Relaxed structures: Pt2Pd3

Biaxial strain was applied to Pt2Pd3 in the (110) plane. Positive strain is tensile. Indices refer to the conventional cell of the ordered crystal (I4/mmm). On the cubic axes of the simpler crystal in which Pd and Pt aren't told apart, (110) is of the type {100}. The atoms and the rest of the lattice relaxed, so that the only stress is the imposed one.

Pt2Pd3 (I4/mmm), relaxed in r2SCAN-L (VASP):
{"group": "I4/mmm", "cell": {"a": 2.791, "c": 19.758}, "sites": [["Pd", "2a", 0, 0, 0], ["Pd", "4e", 0, 0, 0.2002], ["Pt", "4e", 0, 0, 0.4]]}

Pt2Pd3 (I4/mmm), relaxed in HSE06 (our DFT code):
{"group": "I4/mmm", "cell": {"a": 2.761, "c": 19.589}, "sites": [["Pd", "2a", 0, 0, 0], ["Pd", "4e", 0, 0, 0.2], ["Pt", "4e", 0, 0, 0.4003]]}

Pt2Pd3 (I4/mmm), +0.5% biaxial strain in the (110) plane, relaxed in r2SCAN (our DFT code):
{"group": "Fmmm", "cell": {"a": 3.886, "b": 3.935, "c": 19.695}, "sites": [["Pd", "4a", 0, 0, 0], ["Pd", "8i", 0, 0, 0.2002], ["Pt", "8i", 0, 0, 0.4001]]}

Pt2Pd3 (I4/mmm), +0.5% biaxial strain in the (110) plane, relaxed in PBEsol (our DFT code):
{"group": "Fmmm", "cell": {"a": 3.858, "b": 3.906, "c": 19.569}, "sites": [["Pd", "4a", 0, 0, 0], ["Pd", "8i", 0, 0, 0.2002], ["Pt", "8i", 0, 0, 0.4]]}

Pt2Pd3 (I4/mmm), +0.5% biaxial strain in the (110) plane, relaxed in r2SCAN-L (VASP):
{"group": "Fmmm", "cell": {"a": 3.918, "b": 3.967, "c": 19.857}, "sites": [["Pd", "4a", 0, 0, 0], ["Pd", "8i", 0, 0, 0.2002], ["Pt", "8i", 0, 0, 0.4]]}

Pt2Pd3 (I4/mmm), +0.5% biaxial strain in the (110) plane, relaxed in HSE06 (our DFT code):
{"group": "Fmmm", "cell": {"a": 3.872, "b": 3.924, "c": 19.691}, "sites": [["Pd", "4a", 0, 0, 0], ["Pd", "8i", 0, 0, 0.1999], ["Pt", "8i", 0, 0, 0.4004]]}

Pt2Pd3 (I4/mmm), +1% biaxial strain in the (110) plane, relaxed in r2SCAN (our DFT code):
{"group": "Fmmm", "cell": {"a": 3.857, "b": 3.955, "c": 19.793}, "sites": [["Pd", "4b", 0, 0, 0.5], ["Pd", "8i", 0, 0, 0.2999], ["Pt", "8i", 0, 0, 0.0999]]}

Pt2Pd3 (I4/mmm), +1% biaxial strain in the (110) plane, relaxed in PBEsol (our DFT code):
{"group": "Fmmm", "cell": {"a": 3.831, "b": 3.925, "c": 19.667}, "sites": [["Pd", "4a", 0, 0, 0], ["Pd", "8i", 0, 0, 0.2001], ["Pt", "8i", 0, 0, 0.4]]}

Pt2Pd3 (I4/mmm), +1% biaxial strain in the (110) plane, relaxed in r2SCAN-L (VASP):
{"group": "Fmmm", "cell": {"a": 3.889, "b": 3.987, "c": 19.956}, "sites": [["Pd", "4a", 0, 0, 0], ["Pd", "8i", 0, 0, 0.2002], ["Pt", "8i", 0, 0, 0.4]]}

Pt2Pd3 (I4/mmm), +1% biaxial strain in the (110) plane, relaxed in HSE06 (our DFT code):
{"group": "Fmmm", "cell": {"a": 3.839, "b": 3.944, "c": 19.789}, "sites": [["Pd", "4a", 0, 0, 0], ["Pd", "8i", 0, 0, 0.1998], ["Pt", "8i", 0, 0, 0.4006]]}

Pt2Pd3 (I4/mmm), +1.5% biaxial strain in the (110) plane, relaxed in r2SCAN (our DFT code):
{"group": "Fmmm", "cell": {"a": 3.827, "b": 3.974, "c": 19.891}, "sites": [["Pd", "4a", 0, 0, 0], ["Pd", "8i", 0, 0, 0.2001], ["Pt", "8i", 0, 0, 0.4001]]}

Pt2Pd3 (I4/mmm), +1.5% biaxial strain in the (110) plane, relaxed in PBEsol (our DFT code):
{"group": "Fmmm", "cell": {"a": 3.803, "b": 3.944, "c": 19.764}, "sites": [["Pd", "4a", 0, 0, 0], ["Pd", "8i", 0, 0, 0.2001], ["Pt", "8i", 0, 0, 0.4]]}

Pt2Pd3 (I4/mmm), +1.5% biaxial strain in the (110) plane, relaxed in r2SCAN-L (VASP):
{"group": "Fmmm", "cell": {"a": 3.859, "b": 4.007, "c": 20.055}, "sites": [["Pd", "4a", 0, 0, 0], ["Pd", "8i", 0, 0, 0.2002], ["Pt", "8i", 0, 0, 0.4001]]}

Pt2Pd3 (I4/mmm), +1.5% biaxial strain in the (110) plane, relaxed in HSE06 (our DFT code):
{"group": "Fmmm", "cell": {"a": 3.802, "b": 3.963, "c": 19.887}, "sites": [["Pd", "4a", 0, 0, 0], ["Pd", "8i", 0, 0, 0.1997], ["Pt", "8i", 0, 0, 0.4007]]}

Pt2Pd3 (I4/mmm), +1.5% biaxial strain in the (110) plane, other dimensions held, relaxed in r2SCAN (our DFT code):
{"group": "Fmmm", "cell": {"a": 3.916, "b": 3.974, "c": 19.891}, "sites": [["Pd", "4a", 0, 0, 0], ["Pd", "8i", 0, 0, 0.1999], ["Pt", "8i", 0, 0, 0.4002]]}

Pt2Pd3 (I4/mmm), +1.5% biaxial strain in the (110) plane, other dimensions held, relaxed in PBEsol (our DFT code):
{"group": "Fmmm", "cell": {"a": 3.886, "b": 3.944, "c": 19.764}, "sites": [["Pd", "4a", 0, 0, 0], ["Pd", "8i", 0, 0, 0.1999], ["Pt", "8i", 0, 0, 0.4001]]}

Pt2Pd3 (I4/mmm), +1.5% biaxial strain in the (110) plane, other dimensions held, relaxed in r2SCAN-L (VASP):
{"group": "Fmmm", "cell": {"a": 3.948, "b": 4.007, "c": 20.055}, "sites": [["Pd", "4b", 0, 0, 0.5], ["Pd", "8i", 0, 0, 0.3], ["Pt", "8i", 0, 0, 0.0999]]}

Pt2Pd3 (I4/mmm), +1.5% biaxial strain in the (110) plane, other dimensions held, relaxed in HSE06 (our DFT code):
{"group": "Fmmm", "cell": {"a": 3.905, "b": 3.963, "c": 19.887}, "sites": [["Pd", "4a", 0, 0, 0], ["Pd", "8i", 0, 0, 0.1996], ["Pt", "8i", 0, 0, 0.4007]]}
